Relaxed structures: Ba3V2O8

The amount of P in Ba3V2O8 was varied, by putting it in place of one O atom (5-fold site) in cells of 52 and 13 atoms. In each cell the atoms and the lattice relaxed.

Ba3V2O8 (R-3m), relaxed in r2SCAN0:
{"group": "R-3m", "cell": {"a": 5.767, "c": 21.224}, "sites": [["Ba", "3a", 0, 0, 0], ["Ba", "6c", 0, 0, 0.205], ["O", "6c", 0, 0, 0.3281], ["O", "18h", 0.0132, 0.5066, 0.2326], ["V", "6c", 0, 0, 0.4071]]}

P substituting for O (5-fold site) in Ba3V2O8 (R-3m), 3.12% P, spin-polarized, relaxed in HSE06:
52
Lattice="-5.9766 3.4506 -7.0769 5.9189 3.3082 -7.0969 0.0945 -6.78 -7.0969" pbc="T T T"
O -1.467 -0.881 -19.231
O 0.029 1.711 -19.231
O 1.701 -0.982 -19.049
Ba -0.09 0.052 -16.916
O 1.244 -2.307 -16.277
O 2.62 0.076 -16.277
V -2.925 -1.727 -15.748
V 2.585 -1.492 -15.657
V 0.033 3.397 -15.748
O -0.198 0.114 -14.288
Ba -2.872 1.658 -14.172
O -2.996 -1.775 -14.061
O 0.04 3.482 -14.061
O 2.594 -1.498 -13.993
V -0.031 0.018 -12.618
O 1.725 -4.32 -12.15
O -0.029 -1.61 -12.094
O 4.604 0.666 -12.15
O 1.38 0.83 -12.094
O -1.436 -4.269 -11.964
O -4.485 0.832 -12.024
O -1.404 0.811 -11.969
O 2.979 3.378 -11.964
O -2.963 3.468 -12.024
Ba 3.124 -1.803 -11.556
Ba -2.905 -1.685 -11.413
Ba 0.007 3.359 -11.413
Ba 0.25 -3.311 -9.868
Ba 2.993 1.44 -9.868
Ba -2.934 1.694 -9.795
O 3.053 -3.553 -9.248
O 4.603 -0.868 -9.248
O -1.357 -0.829 -9.245
O 1.441 -0.832 -9.179
O -4.477 -0.689 -9.196
O 0.04 1.59 -9.245
O -1.642 4.221 -9.196
V 0.022 -0.013 -8.664
O 0.228 -3.33 -7.252
O 2.998 1.468 -7.252
Ba -2.935 -1.552 -7.056
O -2.945 1.7 -7.105
Ba -0.124 3.318 -7.056
O -0.09 0.052 -6.988
Ba -5.61 3.239 -6.998
V 0.119 -3.419 -5.587
V 3.02 1.606 -5.587
V -2.914 1.682 -5.412
Ba 0.217 -0.125 -4.453
O 0.136 -1.781 -2.175
O 1.61 0.773 -2.175
P -1.585 0.915 -2.121

P substituting for O (5-fold site) in Ba3V2O8 (R-3m), 3.12% P, spin-polarized, relaxed in PBEsol:
52
Lattice="-5.8792 3.3944 -7.0345 5.8438 3.2861 -7.0568 0.076 -6.7039 -7.0568" pbc="T T T"
O -1.414 -0.873 -19.106
O 0.049 1.661 -19.106
O 1.657 -0.956 -18.91
Ba -0.084 0.049 -16.835
O 1.214 -2.303 -16.198
O 2.601 0.1 -16.198
V -2.888 -1.716 -15.662
V 0.042 3.359 -15.662
V 2.558 -1.477 -15.561
O -0.221 0.127 -14.233
Ba -2.818 1.627 -14.091
O -2.956 -1.78 -13.96
O 0.063 3.45 -13.96
O 2.541 -1.467 -13.88
V -0.023 0.014 -12.55
O 1.663 -4.255 -12.054
O 4.516 0.687 -12.054
O -0.017 -1.624 -12.021
O 1.398 0.827 -12.021
O -1.385 -4.228 -11.869
O -4.386 0.812 -11.942
O -1.396 0.806 -11.88
O 2.969 3.313 -11.869
O -2.896 3.392 -11.942
Ba 3.034 -1.752 -11.456
Ba -2.875 -1.669 -11.345
Ba 0.007 3.324 -11.345
Ba 0.228 -3.283 -9.818
Ba 2.957 1.444 -9.818
Ba -2.885 1.666 -9.738
O 2.995 -3.478 -9.209
O 4.509 -0.855 -9.209
O -1.358 -0.836 -9.217
O -4.383 -0.699 -9.165
O 0.045 1.595 -9.217
O -1.586 4.145 -9.165
O 1.453 -0.839 -9.148
V 0.027 -0.016 -8.628
O 0.203 -3.283 -7.23
O 2.944 1.466 -7.23
O -2.899 1.674 -7.069
Ba -2.882 -1.544 -7.02
Ba -5.519 3.187 -6.953
Ba -0.104 3.267 -7.02
O -0.099 0.057 -6.939
V 0.107 -3.382 -5.549
V 2.983 1.598 -5.549
V -2.858 1.65 -5.361
Ba 0.211 -0.122 -4.433
O 0.116 -1.73 -2.179
O 1.556 0.765 -2.179
P -1.539 0.888 -2.13

P substituting for O (5-fold site) in Ba3V2O8 (R-3m), 3.12% P, spin-polarized, relaxed in r2SCAN:
52
Lattice="-5.9442 3.4319 -7.1025 5.8975 3.3146 -7.1197 0.0782 -6.7646 -7.1197" pbc="T T T"
O -1.45 -0.883 -19.297
O 0.04 1.697 -19.297
O 1.685 -0.973 -19.084
Ba -0.095 0.055 -16.991
O 1.238 -2.319 -16.347
O 2.627 0.087 -16.347
V -2.916 -1.721 -15.811
V 0.033 3.385 -15.811
V 2.57 -1.484 -15.7
O -0.201 0.116 -14.35
Ba -2.877 1.661 -14.224
O -2.978 -1.784 -14.108
O 0.056 3.471 -14.108
O 2.534 -1.463 -14.02
V -0.03 0.018 -12.665
O 1.691 -4.297 -12.169
O 4.567 0.684 -12.169
O -0.028 -1.618 -12.127
O 1.387 0.833 -12.127
O -1.411 -4.273 -11.989
O -4.452 0.821 -12.05
O -1.409 0.813 -12.007
O -2.938 3.445 -12.05
O 2.995 3.358 -11.989
Ba 3.063 -1.769 -11.573
Ba -2.907 -1.677 -11.455
Ba -0.001 3.356 -11.455
Ba 0.221 -3.304 -9.901
Ba 2.971 1.461 -9.901
Ba -2.92 1.686 -9.83
O 3.023 -3.519 -9.287
O 4.559 -0.859 -9.287
O -1.37 -0.829 -9.288
O -4.454 -0.714 -9.251
O 0.033 1.601 -9.288
O -1.608 4.214 -9.251
O 1.444 -0.834 -9.236
V 0.02 -0.011 -8.703
O 0.22 -3.294 -7.278
O 2.963 1.456 -7.278
Ba -2.929 -1.561 -7.085
O -2.931 1.692 -7.124
Ba -0.112 3.317 -7.085
O -0.084 0.049 -7.013
Ba -5.561 3.21 -7.019
V 0.11 -3.407 -5.599
V 3.006 1.609 -5.599
V -2.887 1.667 -5.416
Ba 0.197 -0.114 -4.468
O 0.13 -1.77 -2.195
O 1.598 0.773 -2.195
P -1.561 0.901 -2.094

P substituting for O (5-fold site) in Ba3V2O8 (R-3m), 3.12% P, spin-polarized, relaxed in r2SCAN0:
52
Lattice="-5.9259 3.4213 -7.0658 5.8758 3.301 -7.0816 0.0791 -6.7391 -7.0816" pbc="T T T"
O -1.454 -0.886 -19.203
O 0.04 1.703 -19.203
O 1.691 -0.976 -18.985
Ba -0.101 0.059 -16.908
O 1.237 -2.303 -16.255
O 2.613 0.08 -16.255
V -2.906 -1.713 -15.728
V 0.031 3.373 -15.728
V 2.551 -1.473 -15.615
O -0.194 0.112 -14.265
Ba -2.878 1.661 -14.149
O -2.964 -1.778 -14.045
O 2.522 -1.456 -13.956
O 0.058 3.455 -14.045
V -0.033 0.019 -12.6
O 1.696 -4.285 -12.113
O -0.031 -1.599 -12.066
O 4.559 0.674 -12.113
O 1.37 0.826 -12.066
O -4.449 0.818 -11.988
O -1.399 0.808 -11.953
O -2.933 3.444 -11.988
O -1.413 -4.263 -11.929
O 2.986 3.355 -11.929
Ba 3.05 -1.761 -11.514
Ba -2.899 -1.668 -11.391
Ba -0.005 3.345 -11.391
Ba 0.221 -3.289 -9.852
Ba 2.958 1.453 -9.852
Ba -2.911 1.681 -9.783
O 3.013 -3.517 -9.233
O 4.552 -0.851 -9.233
O -1.36 -0.818 -9.231
O 1.426 -0.823 -9.187
O -4.451 -0.708 -9.201
O 0.028 1.587 -9.231
O -1.613 4.209 -9.201
V 0.017 -0.01 -8.655
O 0.229 -3.279 -7.229
O 2.954 1.441 -7.229
O -2.92 1.686 -7.076
Ba -2.927 -1.552 -7.047
O -0.076 0.044 -6.984
Ba -5.536 3.196 -6.98
Ba -0.12 3.311 -7.047
V 0.112 -3.393 -5.572
V 2.995 1.6 -5.572
V -2.875 1.66 -5.387
Ba 0.193 -0.112 -4.439
O 0.132 -1.775 -2.178
O 1.603 0.773 -2.178
P -1.56 0.9 -2.06

P substituting for O (5-fold site) in Ba3V2O8 (R-3m), 12.5% P, spin-polarized, relaxed in HSE06:
13
Lattice="3.5232 -5.4917 0.0212 -6.5175 0.3054 -0.0212 -0.2048 3.5758 -6.947" pbc="T T T"
Ba -6.441 3.719 -6.806
O -0.361 0.209 -6.686
V -3.321 1.918 -5.501
O -3.398 0.279 -4.964
O 1.582 -2.688 -4.943
O -4.745 2.739 -4.939
Ba 0.525 -0.303 -4.253
Ba -2.858 -1.808 -2.798
P -1.843 1.064 -2.159
O -1.553 -4.155 -1.994
O -0.172 -1.764 -1.994
V -0.176 -3.356 -1.404
O -3.156 -1.635 -0.209

P substituting for O (5-fold site) in Ba3V2O8 (R-3m), 12.5% P, spin-polarized, relaxed in PBEsol:
13
Lattice="3.3239 -5.3235 0.056 -6.2723 0.2169 -0.056 -0.1895 3.5139 -6.9579" pbc="T T T"
Ba -6.042 3.489 -6.864
O -0.523 0.302 -6.716
V -3.199 1.847 -5.483
O -3.255 0.191 -4.985
O 1.531 -2.6 -4.929
O -1.267 -2.673 -4.763
Ba 0.368 -0.213 -4.337
Ba -2.964 -1.693 -2.781
O -4.811 1.137 -2.152
O -0.066 -1.726 -2.096
P -1.618 0.934 -2.016
V -0.193 -3.293 -1.445
O -3.249 -1.529 -0.194

P substituting for O (5-fold site) in Ba3V2O8 (R-3m), 12.5% P, spin-polarized, relaxed in r2SCAN:
13
Lattice="3.4644 -5.4547 0.0103 -6.4561 0.2729 -0.0103 -0.1743 3.5551 -6.9616" pbc="T T T"
Ba -6.313 3.645 -6.821
O -0.391 0.226 -6.703
V -3.248 1.875 -5.488
O -3.319 0.223 -4.953
O -1.208 -2.757 -4.892
O 1.611 -2.692 -4.942
Ba 0.487 -0.281 -4.28
Ba -2.884 -1.789 -2.821
P -1.805 1.042 -2.137
O -1.568 -4.16 -2.037
O -0.173 -1.744 -2.037
V -0.197 -3.341 -1.425
O -3.155 -1.633 -0.197

P substituting for O (5-fold site) in Ba3V2O8 (R-3m), 12.5% P, spin-polarized, relaxed in r2SCAN0:
13
Lattice="3.4666 -5.4416 0.0155 -6.4458 0.2814 -0.0155 -0.1847 3.5467 -6.9293" pbc="T T T"
Ba -6.322 3.65 -6.791
O -0.398 0.23 -6.683
V -3.25 1.876 -5.468
O 1.594 -2.684 -4.919
O -3.324 0.243 -4.934
O -4.664 2.693 -4.897
Ba 0.486 -0.281 -4.262
Ba -2.877 -1.779 -2.815
P -1.808 1.044 -2.102
O -1.551 -4.138 -2.022
O -0.171 -1.748 -2.022
V -0.199 -3.325 -1.416
O -3.131 -1.633 -0.188
